Monoclinic Co2Ti3O8 from first principles

This crystal was built from Cu2Ti3O8 (C2/m) by replacing Cu by Co.

We optimised the atoms and lattice with plane-wave r2SCAN in VASP, keeping the symmetry. For comparison we relaxed it with PBEsol (VASP) and the machine-learned potential SevenNet-l3i5.

Computing times, on virtual CPUs of a shared Intel Xeon server
Method | k-points | One run
r2SCAN (VASP) | 6×6×6 | not given
PBEsol (VASP) | 6×6×6 | not given
SevenNet-l3i5 | n/a | 1.1 s on 1 CPU
PBEsol+DMFT (w2dynamics) | 8×8×8 | 14 min on 16 CPUs
One run is the wall time to compute the 13-atom cell from scratch, at fixed geometry with those k-points, plus any analysis of its bands, orbitals and charges, which differs between methods. DMFT's k-points and times are for primitive cells, which can have fewer atoms, and one run covers its bands and all the iterations of its loop.

The spins were started parallel, and another order may lie lower.

data_Co2Ti3O8
_symmetry_space_group_name_H-M 'C2/m'
_symmetry_Int_Tables_number 12
_cell_length_a 9.443
_cell_length_b 5.898
_cell_length_c 5.043
_cell_angle_alpha 90
_cell_angle_beta 94.84
_cell_angle_gamma 90
loop_
_atom_site_label
_atom_site_fract_x
_atom_site_fract_y
_atom_site_fract_z
O1 0.1043 0 0.3408
O2 0.6045 0 0.3587
O3 0.378 0.2705 0.1553
Ti1 0 0 0
Ti2 0 0.2621 0.5
Co1 0.7134 0 0.0214

Ti has 6 O at 1.89 to 2.03 Å; Co has 5 O at 1.99 to 2.13 Å.

Property | Method and value
Band gap (eV) | r2SCAN gives 0.58, PBEsol gives 0.00
Formation energy (eV/atom) | r2SCAN gives −2.621, PBEsol gives −2.324
Spin moment per atom (μB) | r2SCAN gives 0.46, PBEsol gives 0.46
Volume per atom (Å³) | r2SCAN gives 10.76, PBEsol gives 10.36, SevenNet-l3i5 gives 11.33
Bulk modulus (GPa) | SevenNet-l3i5 gives 132
Harmonic-mean hole mass (m_e) | r2SCAN gives 3.57

In r2SCAN the valence edge is mainly Co d; the conduction edge is mainly Co d. Dynamical mean-field theory (PBEsol+DMFT in w2dynamics; U = 8.1 eV and J = 0.88 eV on Co d; U = 4.6 eV and J = 0.57 eV on Ti d; a static U of 8 eV on O p) describes the paramagnet at 600 K. Such results depend on U and J, and a gap is typically 0.6 eV off. The paramagnet is an insulator, whose states are 83% Ti and Co d just below the gap and 12% just above. It has a gap of about 2.0 eV and unscreened d moments of up to 2.9 μB.

At 0 K, SevenNet-l3i5 finds it unstable, with imaginary vibration in a supercell of 26 atoms (down to 57i cm⁻¹).